Relaxed structures: LaYAl2O6

A uniaxial stress strained LaYAl2O6 along [11-20]. Positive strain is tensile. The atoms and the rest of the lattice relaxed, so that the only stress is the imposed one.

LaYAl2O6 (R32), relaxed in r2SCAN+D3(BJ):
{"group": "R32", "cell": {"a": 5.303, "c": 12.864}, "sites": [["Al", "6c", 0, 0, 0.2502], ["La", "3a", 0, 0, 0], ["O", "9d", 0, 0.4541, 0], ["O", "9e", 0, 0.568, 0.5], ["Y", "3b", 0, 0, 0.5]]}

LaYAl2O6 (R32), +1.2% uniaxial strain along [11-20], relaxed in r2SCAN (doubtful: the cells may differ in a second way, such as a distortion that only some of them made, so their differences needn't come from the stated change):
{"group": "C2", "cell": {"a": 9.133, "b": 5.384, "c": 5.272, "beta": 124.96}, "sites": [["Al", "4c", 0.2496, 0.4998, 0.2501], ["La", "2a", 0, 0.0014, 0], ["O", "2a", 0, 0.4621, 0], ["O", "2b", 0, 0.0557, 0.5], ["O", "4c", 0.2192, 0.7078, 0.926], ["O", "4c", 0.2387, 0.789, 0.4506], ["Y", "2b", 0, 0.4875, 0.5]]}

LaYAl2O6 (R32), +1.2% uniaxial strain along [11-20], relaxed in PBEsol (doubtful: the cells may differ in a second way, such as a distortion that only some of them made, so their differences needn't come from the stated change):
{"group": "C2", "cell": {"a": 9.106, "b": 5.373, "c": 5.251, "beta": 124.88}, "sites": [["Al", "4c", 0.2497, 0.4998, 0.25], ["La", "2a", 0, 0.0019, 0], ["O", "2a", 0, 0.4611, 0], ["O", "2b", 0, 0.0559, 0.5], ["O", "4c", 0.2186, 0.7054, 0.9228], ["O", "4c", 0.2396, 0.7925, 0.448], ["Y", "2b", 0, 0.4859, 0.5]]}

LaYAl2O6 (R32), +1.2% uniaxial strain along [11-20], relaxed in r2SCAN+D3(BJ) (doubtful: the cells may differ in a second way, such as a distortion that only some of them made, so their differences needn't come from the stated change):
{"group": "C2", "cell": {"a": 9.104, "b": 5.367, "c": 5.254, "beta": 124.93}, "sites": [["Al", "4c", 0.2497, 0.4998, 0.2501], ["La", "2a", 0, 0.0013, 0], ["O", "2a", 0, 0.4628, 0], ["O", "2b", 0, 0.0549, 0.5], ["O", "4c", 0.2195, 0.7083, 0.9268], ["O", "4c", 0.2389, 0.7884, 0.4514], ["Y", "2b", 0, 0.488, 0.5]]}

LaYAl2O6 (R32), +2.4% uniaxial strain along [11-20], relaxed in r2SCAN (doubtful: the cells may differ in a second way, such as a distortion that only some of them made, so their differences needn't come from the stated change):
{"group": "C2", "cell": {"a": 9.11, "b": 5.448, "c": 5.268, "beta": 125.07}, "sites": [["Al", "4c", 0.2496, 0.4999, 0.2501], ["La", "2a", 0, 0.0026, 0], ["O", "2a", 0, 0.4606, 0], ["O", "2b", 0, 0.0569, 0.5], ["O", "4c", 0.2187, 0.7075, 0.9252], ["O", "4c", 0.2385, 0.7899, 0.45], ["Y", "2b", 0, 0.4854, 0.5]]}

LaYAl2O6 (R32), +2.4% uniaxial strain along [11-20], relaxed in PBEsol (doubtful: the cells may differ in a second way, such as a distortion that only some of them made, so their differences needn't come from the stated change):
{"group": "C2", "cell": {"a": 9.081, "b": 5.437, "c": 5.245, "beta": 124.98}, "sites": [["Al", "4c", 0.2496, 0.4999, 0.2499], ["La", "2a", 0, 0.0033, 0], ["O", "2a", 0, 0.4585, 0], ["O", "2b", 0, 0.0581, 0.5], ["O", "4c", 0.2177, 0.7053, 0.9218], ["O", "4c", 0.2388, 0.7928, 0.4471], ["Y", "2b", 0, 0.4841, 0.5]]}

LaYAl2O6 (R32), +2.4% uniaxial strain along [11-20], relaxed in r2SCAN+D3(BJ) (doubtful: the cells may differ in a second way, such as a distortion that only some of them made, so their differences needn't come from the stated change):
{"group": "C2", "cell": {"a": 9.079, "b": 5.431, "c": 5.249, "beta": 125.04}, "sites": [["Al", "4c", 0.2496, 0.4999, 0.2501], ["La", "2a", 0, 0.0025, 0], ["O", "2a", 0, 0.4605, 0], ["O", "2b", 0, 0.057, 0.5], ["O", "4c", 0.2187, 0.7083, 0.926], ["O", "4c", 0.2381, 0.7886, 0.4507], ["Y", "2b", 0, 0.4862, 0.5]]}

LaYAl2O6 (R32), +3.6% uniaxial strain along [11-20], relaxed in r2SCAN (doubtful: the cells may differ in a second way, such as a distortion that only some of them made, so their differences needn't come from the stated change):
{"group": "C2", "cell": {"a": 9.086, "b": 5.511, "c": 5.264, "beta": 125.18}, "sites": [["Al", "4c", 0.2495, 0.5, 0.25], ["La", "2a", 0, 0.004, 0], ["O", "2a", 0, 0.4584, 0], ["O", "2b", 0, 0.0587, 0.5], ["O", "4c", 0.2178, 0.707, 0.9243], ["O", "4c", 0.2378, 0.7906, 0.4491], ["Y", "2b", 0, 0.4837, 0.5]]}

LaYAl2O6 (R32), +3.6% uniaxial strain along [11-20], relaxed in PBEsol (doubtful: the cells may differ in a second way, such as a distortion that only some of them made, so their differences needn't come from the stated change):
{"group": "C2", "cell": {"a": 9.056, "b": 5.501, "c": 5.24, "beta": 125.08}, "sites": [["Al", "4c", 0.2496, 0.5, 0.2499], ["La", "2a", 0, 0.0048, 0], ["O", "2a", 0, 0.4555, 0], ["O", "2b", 0, 0.0608, 0.5], ["O", "4c", 0.2165, 0.7054, 0.921], ["O", "4c", 0.2375, 0.7927, 0.4463], ["Y", "2b", 0, 0.4829, 0.5]]}

LaYAl2O6 (R32), +3.6% uniaxial strain along [11-20], relaxed in r2SCAN+D3(BJ) (doubtful: the cells may differ in a second way, such as a distortion that only some of them made, so their differences needn't come from the stated change):
{"group": "C2", "cell": {"a": 9.055, "b": 5.494, "c": 5.245, "beta": 125.15}, "sites": [["Al", "4c", 0.2495, 0.5, 0.25], ["La", "2a", 0, 0.0039, 0], ["O", "2a", 0, 0.4582, 0], ["O", "2b", 0, 0.0589, 0.5], ["O", "4c", 0.2178, 0.708, 0.9251], ["O", "4c", 0.2374, 0.7892, 0.4498], ["Y", "2b", 0, 0.4846, 0.5]]}

LaYAl2O6 (R32), +3.6% uniaxial strain along [11-20], other dimensions held, relaxed in r2SCAN (doubtful: the cells may differ in a second way, such as a distortion that only some of them made, so their differences needn't come from the stated change):
{"group": "C2", "cell": {"a": 9.137, "b": 5.511, "c": 5.286, "beta": 124.83}, "sites": [["Al", "4c", 0.2494, 0.4999, 0.2501], ["La", "2a", 0, 0.0031, 0], ["O", "2a", 0, 0.4581, 0], ["O", "2b", 0, 0.0587, 0.5], ["O", "4c", 0.2177, 0.7061, 0.9233], ["O", "4c", 0.2379, 0.7921, 0.448], ["Y", "2b", 0, 0.484, 0.5]]}

LaYAl2O6 (R32), +3.6% uniaxial strain along [11-20], other dimensions held, relaxed in PBEsol (doubtful: the cells may differ in a second way, such as a distortion that only some of them made, so their differences needn't come from the stated change):
{"group": "C2", "cell": {"a": 9.102, "b": 5.501, "c": 5.269, "beta": 124.74}, "sites": [["Al", "4c", 0.2495, 0.4999, 0.25], ["La", "2a", 0, 0.0039, 0], ["O", "2a", 0, 0.4554, 0], ["O", "2b", 0, 0.0605, 0.5], ["O", "4c", 0.2165, 0.7042, 0.9199], ["O", "4c", 0.2378, 0.7946, 0.445], ["Y", "2b", 0, 0.483, 0.5]]}

LaYAl2O6 (R32), +3.6% uniaxial strain along [11-20], other dimensions held, relaxed in r2SCAN+D3(BJ) (doubtful: the cells may differ in a second way, such as a distortion that only some of them made, so their differences needn't come from the stated change):
{"group": "C2", "cell": {"a": 9.106, "b": 5.494, "c": 5.269, "beta": 124.82}, "sites": [["Al", "4c", 0.2495, 0.4999, 0.2501], ["La", "2a", 0, 0.003, 0], ["O", "2a", 0, 0.4583, 0], ["O", "2b", 0, 0.0587, 0.5], ["O", "4c", 0.2177, 0.7068, 0.9239], ["O", "4c", 0.2377, 0.7909, 0.4486], ["Y", "2b", 0, 0.4847, 0.5]]}
